Relaxed structures: Mg2CdZn2O5

The amount of Mn in Mg2CdZn2O5 was varied, by putting it in place of one Zn atom (site 1 of 2) in cells of 30 and 20 atoms. In each cell the atoms and the lattice relaxed.

Mg2CdZn2O5 (R3m), relaxed in PBE (VASP):
{"group": "R3m", "cell": {"a": 3.32, "c": 41.317}, "sites": [["Cd", "3a", 0, 0, 0.798], ["Mg", "3a", 0, 0, 0.3961], ["Mg", "3a", 0, 0, 0.9989], ["O", "3a", 0, 0, 0.1562], ["O", "3a", 0, 0, 0.3479], ["O", "3a", 0, 0, 0.553], ["O", "3a", 0, 0, 0.7439], ["O", "3a", 0, 0, 0.9508], ["Zn", "3a", 0, 0, 0.204], ["Zn", "3a", 0, 0, 0.6013]]}

Mn substituting for Zn (site 1 of 2) in Mg2CdZn2O5 (R3m), 16.7% Mn, spin-polarized, relaxed in PBE (VASP):
30
Lattice="0.0004 5.7569 0.0015 4.9862 2.8788 0.0031 -1.6685 -0.9633 -13.7978" pbc="T T T"
Mg -0.007 1.914 -13.753
Mg 3.318 1.915 -13.751
Mg 1.654 4.794 -13.752
O -0.009 1.91 -11.762
O 3.318 1.916 -11.76
O 1.65 4.795 -11.761
Zn 1.658 0.957 -11.102
Zn -0.009 3.826 -11.104
Zn 3.31 3.836 -11.102
O 1.672 0.965 -9.098
O -0.01 3.805 -9.1
O 3.29 3.846 -9.099
Mn -0.014 -0.008 -8.484
Zn 1.651 2.871 -8.424
Zn 3.313 5.751 -8.422
O 0.005 0.003 -6.507
O 1.67 2.881 -6.456
O 3.33 5.762 -6.454
Cd 0.006 1.913 -5.425
Cd 3.339 1.928 -5.419
Cd 1.66 4.806 -5.423
O 0.002 1.92 -3.185
O 3.326 1.92 -3.181
O 1.665 4.798 -3.183
Mg 1.663 0.96 -2.59
Mg 0.002 3.839 -2.589
Mg 3.326 3.839 -2.587
O 1.661 0.959 -0.595
O 0 3.838 -0.593
O 3.324 3.838 -0.591

Mn substituting for Zn (site 1 of 2) in Mg2CdZn2O5 (R3m), 25% Mn, spin-polarized, relaxed in PBE (VASP):
20
Lattice="1.6647 2.8833 0 -1.6647 2.8833 0 0 1.9222 27.6079" pbc="T T T"
Mg 0 5.767 0.079
O 0 5.767 2.064
Zn 0 1.922 2.728
O 0 1.922 4.726
Zn 0 3.844 5.361
O 0 3.844 7.34
Cd 0 5.767 8.354
O 0 5.767 10.608
Mg 0 1.922 11.181
O 0 1.922 13.189
Mg 0 3.844 13.805
O 0 3.844 15.81
Zn 0 5.767 16.441
O 0 5.767 18.469
Mn 0 1.922 19.149
O 0 1.922 21.117
Cd 0 3.844 22.217
O 0 3.844 24.447
Mg 0 5.767 25.051
O 0 5.767 27.04
